Relaxed structures: CuGeSiP3

In CuGeSiP3, every Ge atom was replaced by Sn or Pb. Each began in the structure of CuGeSiP3, and the atoms and the lattice relaxed within its symmetry.

CuSnSiP3 (Cm), relaxed in PBEsol (VASP):
{"group": "Cm", "cell": {"a": 6.659, "b": 11.429, "c": 6.64, "beta": 109.76}, "sites": [["Cu", "4b", 0.1629, 0.1627, 0.021], ["P", "2a", 0.0152, 0.5, 0.6511], ["P", "2a", 0.0311, 0, 0.1286], ["P", "4b", 0.0177, 0.3314, 0.0864], ["P", "4b", 0.0576, 0.1541, 0.6616], ["Si", "2a", 0.1401, 0, 0.4883], ["Si", "2a", 0.1661, 0.5, 0.0344], ["Sn", "4b", 0.1577, 0.3301, 0.4803]]}

CuPbSiP3 (Cm), relaxed in PBEsol (VASP):
{"group": "Cm", "cell": {"a": 6.757, "b": 11.551, "c": 6.787, "beta": 111.43}, "sites": [["Cu", "4b", 0.1578, 0.1614, 0.0252], ["P", "2a", 0.0146, 0.5, 0.6515], ["P", "2a", 0.0268, 0, 0.135], ["P", "4b", 0.008, 0.3309, 0.0703], ["P", "4b", 0.0731, 0.1493, 0.6723], ["Pb", "4b", 0.1615, 0.328, 0.4786], ["Si", "2a", 0.1459, 0, 0.4967], ["Si", "2a", 0.1565, 0.5, 0.0249]]}

CuPbSiP3 (Cm), held on the lattice of CuGeSiP3, relaxed in r2SCAN (VASP):
{"group": "Cm", "cell": {"a": 6.501, "b": 11.21, "c": 6.459, "beta": 109.64}, "sites": [["Cu", "4b", 0.0957, 0.1616, 0.0504], ["P", "2a", 0.0593, 0.5, 0.624], ["P", "2a", 0.4795, 0.5, 0.1675], ["P", "4b", 0.1468, 0.1579, 0.7128], ["P", "4b", 0.4311, 0.1628, 0.0284], ["Pb", "4b", 0.227, 0.321, 0.4546], ["Si", "2a", 0.1114, 0.5, 0.9885], ["Si", "2a", 0.1931, 0, 0.5287]]}

CuPbSiP3 (Cm), held on the lattice of CuGeSiP3, relaxed in PBEsol (VASP):
{"group": "Cm", "cell": {"a": 6.491, "b": 11.191, "c": 6.445, "beta": 109.68}, "sites": [["Cu", "4b", 0.0954, 0.1611, 0.052], ["P", "2a", 0.0609, 0.5, 0.6216], ["P", "2a", 0.4786, 0.5, 0.1697], ["P", "4b", 0.1453, 0.1596, 0.7133], ["P", "4b", 0.4308, 0.1635, 0.0299], ["Pb", "4b", 0.2287, 0.3203, 0.4507], ["Si", "2a", 0.1106, 0.5, 0.987], ["Si", "2a", 0.1939, 0, 0.5307]]}
